Computed properties of Tl2Ga2SeTe3 (Cmmm)

This crystal was derived from In2Ga2SeTe3 (Fmm2; itself made from InGaTe2 by substitution) by replacing In by Tl, then rearranging the Se and Te atoms into a pattern of space group Cmmm.

We optimised the atoms and lattice with plane-wave PBE in VASP, keeping the symmetry. We then ran the hybrid HSE06@PBE (GPAW) on the result. For comparison we relaxed it with the machine-learned potential PET-OMat-S.

Computing times, on virtual CPUs of a shared server
Method | k-points | One run
PBE (VASP) | 4×3×3 | not given
HSE06@PBE (GPAW) | 2×2×2 | 2.2 min on 4 CPUs
PET-OMat-S | n/a | under 1 s on 1 CPU
One run is the wall time to compute the 16-atom cell from scratch, at fixed geometry with those k-points, plus any analysis of its bands, orbitals and charges, which differs between methods.

Spin-orbit coupling is left out of the properties listed below, though the crystal holds Te and Tl.

data_Tl2Ga2SeTe3
_symmetry_space_group_name_H-M 'Cmmm'
_symmetry_Int_Tables_number 65
_cell_length_a 12.044
_cell_length_b 12.168
_cell_length_c 6.832
_cell_angle_alpha 90
_cell_angle_beta 90
_cell_angle_gamma 90
loop_
_atom_site_label
_atom_site_fract_x
_atom_site_fract_y
_atom_site_fract_z
Ga1 0 0.5 0.2508
Ga2 0 0 0.2373
Se1 0 0.1537 0
Te1 0 0.3298 0.5
Tl1 0.25 0.25 0.2471
Te2 0.3293 0 0
Te3 0.1672 0 0.5

Property | Method and value
Band gap (eV) | PBE gives 0.51, HSE06@PBE gives 0.93
Formation energy (eV/atom) | PBE gives −0.410, PET-OMat-S gives −0.424
Volume per atom (Å³) | PBE gives 31.29, PET-OMat-S gives 31.41
Harmonic-mean hole mass (m_e) | PBE gives 0.55

In PBE the gap is nearly direct in this ordered cell; the valence edge is mainly Te p and Tl s; the conduction edge is mainly Ga s and Te p. Local-orbital PBEsol in the program SIESTA disagrees on the band gap, giving 0.14 eV.

At 0 K, PET-OMat-S finds a vibration that is very soft or unstable.